Relaxed structures: Sr2ZnTe2F2

In Sr2ZnTe2F2, one Zn atom in 4 was replaced by Co or In. All runs used one cell of 28 atoms, in which the atoms and the lattice relaxed.

Sr2ZnTe2F2 (P-4m2), relaxed in PBEsol:
{"group": "P-4m2", "cell": {"a": 4.201, "c": 9.238}, "sites": [["F", "1c", 0.5, 0.5, 0.5], ["F", "1d", 0, 0, 0.5], ["Sr", "2g", 0, 0.5, 0.356], ["Te", "2g", 0, 0.5, 0.8266], ["Zn", "1a", 0, 0, 0]]}

Sr2ZnTe2F2 (P-4m2), relaxed in r2SCAN+rVV10:
{"group": "P-4m2", "cell": {"a": 4.224, "c": 9.251}, "sites": [["F", "1c", 0.5, 0.5, 0.5], ["F", "1d", 0, 0, 0.5], ["Sr", "2g", 0, 0.5, 0.3565], ["Te", "2g", 0, 0.5, 0.8266], ["Zn", "1a", 0, 0, 0]]}

Co substituting for Zn in Sr2ZnTe2F2 (P-4m2), 1 in 4, spin-polarized, relaxed in r2SCAN:
{"group": "I-4m2", "cell": {"a": 8.479, "c": 18.617}, "sites": [["Co", "2a", 0, 0, 0], ["F", "2c", 0, 0.5, 0.25], ["F", "2d", 0, 0.5, 0.75], ["F", "4e", 0, 0, 0.2501], ["F", "8h", 0.2494, 0.2506, 0.75], ["Sr", "8i", 0, 0.2497, 0.1784], ["Sr", "8i", 0, 0.2508, 0.678], ["Te", "8i", 0, 0.2471, 0.9156], ["Te", "8i", 0, 0.2495, 0.4132], ["Zn", "2b", 0, 0, 0.5], ["Zn", "4f", 0, 0.5, 0.0005]]}

Co substituting for Zn in Sr2ZnTe2F2 (P-4m2), 1 in 4, spin-polarized, relaxed in PBEsol:
{"group": "I-4m2", "cell": {"a": 8.402, "c": 18.291}, "sites": [["Co", "2a", 0, 0, 0], ["F", "2c", 0, 0.5, 0.25], ["F", "2d", 0, 0.5, 0.75], ["F", "4e", 0, 0, 0.2499], ["F", "8h", 0.2487, 0.2513, 0.75], ["Sr", "8i", 0, 0.2493, 0.1775], ["Sr", "8i", 0, 0.2513, 0.6771], ["Te", "8i", 0, 0.2445, 0.9175], ["Te", "8i", 0, 0.249, 0.4125], ["Zn", "2b", 0, 0, 0.5], ["Zn", "4f", 0, 0.5, 0.0008]]}

Co substituting for Zn in Sr2ZnTe2F2 (P-4m2), 1 in 4, spin-polarized, relaxed in r2SCAN+rVV10:
{"group": "I-4m2", "cell": {"a": 8.445, "c": 18.431}, "sites": [["Co", "2a", 0, 0, 0], ["F", "2c", 0, 0.5, 0.25], ["F", "2d", 0, 0.5, 0.75], ["F", "4e", 0, 0, 0.2501], ["F", "8h", 0.2493, 0.2507, 0.75], ["Sr", "8i", 0, 0.2496, 0.1782], ["Sr", "8i", 0, 0.2508, 0.6777], ["Te", "8i", 0, 0.2471, 0.9154], ["Te", "8i", 0, 0.2494, 0.4128], ["Zn", "2b", 0, 0, 0.5], ["Zn", "4f", 0, 0.5, 0.0005]]}

In substituting for Zn in Sr2ZnTe2F2 (P-4m2), 1 in 4, relaxed in r2SCAN:
{"group": "I-4m2", "cell": {"a": 8.528, "c": 19.125}, "sites": [["F", "2c", 0, 0.5, 0.25], ["F", "2d", 0, 0.5, 0.75], ["F", "4e", 0, 0, 0.2473], ["F", "8h", 0.2459, 0.2541, 0.25], ["In", "2a", 0, 0, 0], ["Sr", "8i", 0, 0.2471, 0.6827], ["Sr", "8i", 0, 0.2523, 0.1784], ["Te", "8i", 0, 0.251, 0.4149], ["Te", "8i", 0, 0.2685, 0.9052], ["Zn", "2b", 0, 0, 0.5], ["Zn", "4f", 0, 0.5, 0.5006]]}

In substituting for Zn in Sr2ZnTe2F2 (P-4m2), 1 in 4, relaxed in PBEsol:
{"group": "I-4m2", "cell": {"a": 8.44, "c": 18.939}, "sites": [["F", "2c", 0, 0.5, 0.25], ["F", "2d", 0, 0.5, 0.75], ["F", "4e", 0, 0, 0.2467], ["F", "8h", 0.2459, 0.2541, 0.25], ["In", "2a", 0, 0, 0], ["Sr", "8i", 0, 0.2468, 0.6824], ["Sr", "8i", 0, 0.2523, 0.1778], ["Te", "8i", 0, 0.2505, 0.4144], ["Te", "8i", 0, 0.2697, 0.9053], ["Zn", "2b", 0, 0, 0.5], ["Zn", "4f", 0, 0.5, 0.0001]]}

In substituting for Zn in Sr2ZnTe2F2 (P-4m2), 1 in 4, relaxed in r2SCAN+rVV10:
{"group": "I-4m2", "cell": {"a": 8.488, "c": 18.945}, "sites": [["F", "2c", 0, 0.5, 0.25], ["F", "2d", 0, 0.5, 0.75], ["F", "4e", 0, 0, 0.2469], ["F", "8h", 0.2458, 0.2542, 0.25], ["In", "2a", 0, 0, 0], ["Sr", "8i", 0, 0.2467, 0.6826], ["Sr", "8i", 0, 0.2524, 0.178], ["Te", "8i", 0, 0.2507, 0.4145], ["Te", "8i", 0, 0.2685, 0.9049], ["Zn", "2b", 0, 0, 0.5], ["Zn", "4f", 0, 0.5, 0.5005]]}
